Relaxed structures: Sr2Rh5Sb4

In Sr2Rh5Sb4, one Sb atom in 12 was replaced by Ge, Sn or Bi. All runs used one cell of 33 atoms, in which the atoms and the lattice relaxed.

Sr2Rh5Sb4 (Fmmm), relaxed in r2SCAN:
{"group": "Fmmm", "cell": {"a": 5.902, "b": 10.574, "c": 15.596}, "sites": [["Rh", "4a", 0, 0, 0], ["Rh", "8e", 0.25, 0.25, 0], ["Rh", "8f", 0.25, 0.25, 0.25], ["Sb", "16m", 0, 0.1621, 0.127], ["Sr", "8i", 0, 0, 0.3712]]}

Sr2Rh5Sb4 (Fmmm), relaxed in PBEsol:
{"group": "Fmmm", "cell": {"a": 5.835, "b": 10.407, "c": 15.63}, "sites": [["Rh", "4a", 0, 0, 0], ["Rh", "8e", 0.25, 0.25, 0], ["Rh", "8f", 0.25, 0.25, 0.25], ["Sb", "16m", 0, 0.1619, 0.1273], ["Sr", "8i", 0, 0, 0.3734]]}

Ge substituting for Sb in Sr2Rh5Sb4 (Fmmm), 1 in 12, relaxed in r2SCAN:
33
Lattice="0 -5.328 -7.4482 0 -5.4283 7.5122 -8.9926 5.3781 -0.032" pbc="T T T"
Rh -4.524 -2.682 -7.209
Rh -7.456 -2.733 -3.96
Rh -4.534 -2.733 -3.96
Rh -1.507 -2.666 -3.487
Sr -5.995 -5.376 -2.065
Sr -0.049 -5.37 -1.9
Sb -8.753 -3.647 -1.898
Sb -3.237 -3.647 -1.898
Sb -5.995 -1.861 -1.925
Sr -2.949 0.008 -1.932
Sb -5.995 1.848 -1.909
Sb -8.762 3.623 -1.881
Sb -3.228 -7.134 -1.817
Rh -1.48 -8.059 -0.174
Rh -1.517 -2.681 -0.206
Rh -5.995 0.016 -0.184
Rh -8.972 -5.366 0.04
Rh -3.018 -5.366 0.04
Rh -7.464 -2.68 0.206
Rh -4.526 -2.68 0.206
Rh -7.466 2.646 0.239
Sr -5.995 -5.406 1.921
Sb -2.809 -3.619 1.925
Sb -0.198 -1.731 1.932
Ge -5.995 1.561 1.864
Sb -0.188 -8.998 1.957
Sb -2.799 -7.11 1.964
Sb -5.995 -1.43 1.992
Sr -8.94 0.034 1.978
Sr -3.051 0.034 1.978
Rh -7.482 -2.729 3.617
Rh -4.508 -2.729 3.617
Rh -1.49 -2.716 3.993

Ge substituting for Sb in Sr2Rh5Sb4 (Fmmm), 1 in 12, relaxed in PBEsol:
33
Lattice="0 -5.1734 -7.6437 0 -5.2684 7.7075 -8.7911 5.2209 -0.0319" pbc="T T T"
Rh -4.404 -2.594 -7.395
Rh -7.312 -2.646 -4.061
Rh -4.41 -2.646 -4.061
Rh -1.425 -2.571 -3.722
Sb -5.861 -1.685 -2.083
Sr -5.861 -5.203 -1.988
Sb -8.687 -3.575 -2.036
Sb -3.035 -3.575 -2.036
Sr -0.037 -5.237 -1.895
Sr -2.893 -0.016 -1.927
Sb -8.656 3.491 -1.883
Sb -3.065 -6.95 -1.819
Sb -5.861 1.75 -1.828
Rh -1.41 -7.805 -0.05
Rh -7.303 -2.585 -0.054
Rh -4.419 -2.585 -0.054
Rh -1.52 -2.585 -0.082
Rh -8.765 -5.179 0.033
Rh -2.957 -5.179 0.033
Rh -5.861 -0.012 0.02
Rh -7.318 2.58 0.249
Ge -5.861 1.539 1.938
Sb -2.741 -6.834 2.021
Sr -5.861 -5.324 1.978
Sb -8.773 -3.459 1.956
Sb -2.949 -3.459 1.956
Sb -5.861 -1.706 1.975
Sb -0.189 -1.613 1.989
Sr -8.724 0.074 1.969
Sr -2.997 0.074 1.969
Rh -7.287 -2.676 3.886
Rh -4.434 -2.676 3.886
Rh -1.506 -2.619 3.954

Sn substituting for Sb in Sr2Rh5Sb4 (Fmmm), 1 in 12, relaxed in r2SCAN:
33
Lattice="0 -5.2834 -7.7957 0 -5.2708 7.7874 -8.8721 5.2771 0.0041" pbc="T T T"
Rh -8.864 -0.011 -7.77
Rh -7.406 -2.632 -3.87
Rh -4.423 -2.632 -3.87
Rh -1.495 -2.637 -3.915
Sb -2.931 -6.958 -2.008
Sr -5.915 -5.298 -2.006
Sb -8.868 -3.564 -1.967
Sb -2.962 -3.564 -1.967
Sb -5.915 -1.728 -1.967
Sb -0.026 -1.681 -2.004
Sr -8.868 0.013 -1.967
Sr -2.962 0.013 -1.967
Sb -5.915 1.661 -2.025
Rh -7.395 2.615 -0.084
Rh -1.477 -7.914 -0.011
Rh -2.965 -5.282 0.018
Rh -7.391 -2.622 0.021
Rh -4.439 -2.622 0.021
Rh -1.481 -2.637 -0.007
Rh -5.915 0.007 0.003
Sb -3.019 -7.045 1.944
Sb -0.006 -8.844 1.977
Sr -0.032 -5.303 2.017
Sr -5.915 -5.237 2.036
Sb -2.951 -3.567 1.981
Sb -5.915 -1.652 2.003
Sr -2.926 -0.026 2.021
Sn -5.915 1.746 1.979
Sb -8.81 3.51 1.952
Rh -7.405 -2.628 3.892
Rh -4.425 -2.628 3.892
Rh -1.463 -2.631 3.877
Rh -4.435 -2.656 7.704

Sn substituting for Sb in Sr2Rh5Sb4 (Fmmm), 1 in 12, relaxed in PBEsol:
33
Lattice="0 -5.2032 -7.8152 0 -5.1871 7.8045 -8.77 5.1952 0.0054" pbc="T T T"
Rh -8.764 -0.012 -7.797
Rh -7.321 -2.59 -3.878
Rh -4.372 -2.59 -3.878
Rh -1.471 -2.596 -3.917
Sb 0.001 -8.702 -1.981
Sb -2.905 -6.857 -2.01
Sr -5.847 -5.209 -1.996
Sb -2.924 -3.507 -1.976
Sb -5.847 -1.699 -1.975
Sb -0.018 -1.662 -2.005
Sr -8.766 0.01 -1.96
Sr -2.928 0.01 -1.96
Sb -5.847 1.652 -2.017
Rh -7.31 2.579 -0.056
Rh -1.459 -7.792 -0.005
Rh -2.929 -5.199 0.007
Rh -7.306 -2.586 0.022
Rh -4.387 -2.586 0.022
Rh -1.464 -2.597 0
Rh -5.847 0.005 -0.006
Sb -0.004 -8.715 1.988
Sb -2.972 -6.92 1.963
Sr -5.847 -5.167 1.977
Sr -0.026 -5.217 1.96
Sb -2.919 -3.52 1.994
Sb -5.847 -1.628 2.009
Sr -2.898 -0.022 1.966
Sn -5.847 1.699 2.002
Sb -8.722 3.471 1.973
Rh -7.317 -2.587 3.902
Rh -4.377 -2.587 3.902
Rh -1.452 -2.588 3.893
Rh -4.383 -2.608 7.748

Bi substituting for Sb in Sr2Rh5Sb4 (Fmmm), 1 in 12, relaxed in r2SCAN:
33
Lattice="0 -5.3374 -7.8466 0 -5.2647 7.7989 -8.8674 5.301 0.0238" pbc="T T T"
Rh -1.473 -2.666 -3.92
Rh -7.425 -2.614 -3.826
Rh -4.398 -2.614 -3.826
Sr -8.849 0 -2.151
Sr -2.974 0 -2.151
Sr -5.912 -5.298 -2.079
Sb -0.032 -8.845 -1.971
Sb -2.939 -7.038 -2.009
Sb -0.016 -1.737 -1.985
Sb -5.912 1.765 -1.976
Sb -2.923 -3.544 -1.947
Sb -5.912 -1.774 -1.942
Rh -2.943 -5.309 -0.053
Rh -5.912 -0.016 -0.109
Rh -1.483 -7.95 0.026
Rh -4.426 -7.942 -0.043
Rh -1.473 -2.649 0.05
Rh -7.397 2.66 0.005
Rh -7.392 -2.67 0.055
Rh -4.431 -2.67 0.055
Sr -5.912 -5.271 1.926
Sr -0.036 -5.335 1.852
Sr -2.92 -0.034 1.876
Sb -0.007 -8.928 1.984
Sb -2.998 -7.012 1.972
Sb -2.948 -3.627 2.008
Sb -5.912 -1.677 1.985
Sb -8.826 3.59 2.019
Bi -5.912 1.648 2.071
Rh -7.399 -2.61 3.901
Rh -4.425 -2.61 3.901
Rh -1.483 -2.63 3.903
Rh -0.013 -5.272 7.77

Bi substituting for Sb in Sr2Rh5Sb4 (Fmmm), 1 in 12, relaxed in PBEsol:
33
Lattice="0 -5.2527 -7.87 0 -5.1751 7.8181 -8.7635 5.2139 0.026" pbc="T T T"
Rh -1.452 -2.622 -3.929
Rh -7.336 -2.567 -3.842
Rh -4.349 -2.567 -3.842
Sr -8.749 -0.001 -2.117
Sr -2.936 -0.001 -2.117
Sb -0.032 -8.717 -1.993
Sb -2.912 -6.91 -2.021
Sr -5.842 -5.205 -2.027
Sb -2.889 -3.503 -1.967
Sb -5.842 -1.72 -1.96
Sb -0.009 -1.696 -1.995
Sb -5.842 1.727 -1.983
Rh -5.842 -0.014 -0.079
Rh -4.377 -7.815 -0.046
Rh -1.466 -7.82 0.004
Rh -2.912 -5.22 -0.032
Rh -7.307 -2.627 0.03
Rh -4.378 -2.627 0.03
Rh -1.455 -2.606 0.03
Rh -0.009 -0.006 -0.006
Rh -7.308 2.612 0.006
Sr -0.034 -5.246 1.817
Sr -2.887 -0.032 1.843
Sr -5.842 -5.194 1.919
Sb -0.005 -8.767 1.984
Sb -2.953 -6.908 1.975
Sb -2.917 -3.553 2.01
Sb -5.842 -1.673 1.984
Sb -8.732 3.52 2.027
Bi -5.842 1.62 2.089
Rh -7.311 -2.565 3.911
Rh -4.374 -2.565 3.911
Rh -1.47 -2.583 3.915
